Relaxed structures: ScCuO2

Hydrostatic pressure was applied to ScCuO2. The atoms and the lattice relaxed at each pressure.

ScCuO2 (P63/mmc), relaxed in mBEEF (VASP):
{"group": "P6_3/mmc", "cell": {"a": 3.243, "c": 11.463}, "sites": [["Cu", "2c", "1/3", "2/3", 0.25], ["O", "4f", "1/3", "2/3", 0.0893], ["Sc", "2a", 0, 0, 0]]}

ScCuO2 (P63/mmc), relaxed in LDA (SIESTA):
{"group": "P6_3/mmc", "cell": {"a": 3.165, "c": 11.257}, "sites": [["Cu", "2c", "1/3", "2/3", 0.25], ["O", "4f", "1/3", "2/3", 0.0895], ["Sc", "2a", 0, 0, 0]]}

ScCuO2 (P63/mmc), at 2.5 GPa, relaxed in r2SCAN (VASP):
{"group": "P6_3/mmc", "cell": {"a": 3.201, "c": 11.369}, "sites": [["Cu", "2c", "1/3", "2/3", 0.25], ["O", "4f", "1/3", "2/3", 0.0898], ["Sc", "2a", 0, 0, 0]]}

ScCuO2 (P63/mmc), at 2.5 GPa, relaxed in PBEsol (VASP):
{"group": "P6_3/mmc", "cell": {"a": 3.183, "c": 11.299}, "sites": [["Cu", "2c", "1/3", "2/3", 0.25], ["O", "4f", "1/3", "2/3", 0.0898], ["Sc", "2a", 0, 0, 0]]}

ScCuO2 (P63/mmc), at 2.5 GPa, relaxed in mBEEF (VASP):
{"group": "P6_3/mmc", "cell": {"a": 3.219, "c": 11.437}, "sites": [["Cu", "2c", "1/3", "2/3", 0.25], ["O", "4f", "1/3", "2/3", 0.0895], ["Sc", "2a", 0, 0, 0]]}

ScCuO2 (P63/mmc), at 2.5 GPa, relaxed in LDA (SIESTA):
{"group": "P6_3/mmc", "cell": {"a": 3.142, "c": 11.24}, "sites": [["Cu", "2c", "1/3", "2/3", 0.25], ["O", "4f", "1/3", "2/3", 0.0898], ["Sc", "2a", 0, 0, 0]]}

ScCuO2 (P63/mmc), at 5 GPa, relaxed in r2SCAN (VASP):
{"group": "P6_3/mmc", "cell": {"a": 3.178, "c": 11.348}, "sites": [["Cu", "2c", "1/3", "2/3", 0.25], ["O", "4f", "1/3", "2/3", 0.0901], ["Sc", "2a", 0, 0, 0]]}

ScCuO2 (P63/mmc), at 5 GPa, relaxed in PBEsol (VASP):
{"group": "P6_3/mmc", "cell": {"a": 3.16, "c": 11.279}, "sites": [["Cu", "2c", "1/3", "2/3", 0.25], ["O", "4f", "1/3", "2/3", 0.0901], ["Sc", "2a", 0, 0, 0]]}

ScCuO2 (P63/mmc), at 5 GPa, relaxed in mBEEF (VASP):
{"group": "P6_3/mmc", "cell": {"a": 3.198, "c": 11.412}, "sites": [["Cu", "2c", "1/3", "2/3", 0.25], ["O", "4f", "1/3", "2/3", 0.0898], ["Sc", "2a", 0, 0, 0]]}

ScCuO2 (P63/mmc), at 5 GPa, relaxed in LDA (SIESTA):
{"group": "P6_3/mmc", "cell": {"a": 3.121, "c": 11.223}, "sites": [["Cu", "2c", "1/3", "2/3", 0.25], ["O", "4f", "1/3", "2/3", 0.0901], ["Sc", "2a", 0, 0, 0]]}

ScCuO2 (P63/mmc), at 7.5 GPa, relaxed in r2SCAN (VASP):
{"group": "P6_3/mmc", "cell": {"a": 3.157, "c": 11.329}, "sites": [["Cu", "2c", "1/3", "2/3", 0.25], ["O", "4f", "1/3", "2/3", 0.0904], ["Sc", "2a", 0, 0, 0]]}

ScCuO2 (P63/mmc), at 7.5 GPa, relaxed in PBEsol (VASP):
{"group": "P6_3/mmc", "cell": {"a": 3.139, "c": 11.262}, "sites": [["Cu", "2c", "1/3", "2/3", 0.25], ["O", "4f", "1/3", "2/3", 0.0904], ["Sc", "2a", 0, 0, 0]]}

ScCuO2 (P63/mmc), at 7.5 GPa, relaxed in mBEEF (VASP):
{"group": "P6_3/mmc", "cell": {"a": 3.179, "c": 11.389}, "sites": [["Cu", "2c", "1/3", "2/3", 0.25], ["O", "4f", "1/3", "2/3", 0.09], ["Sc", "2a", 0, 0, 0]]}

ScCuO2 (P63/mmc), at 7.5 GPa, relaxed in LDA (SIESTA):
{"group": "P6_3/mmc", "cell": {"a": 3.1, "c": 11.209}, "sites": [["Cu", "2c", "1/3", "2/3", 0.25], ["O", "4f", "1/3", "2/3", 0.0904], ["Sc", "2a", 0, 0, 0]]}
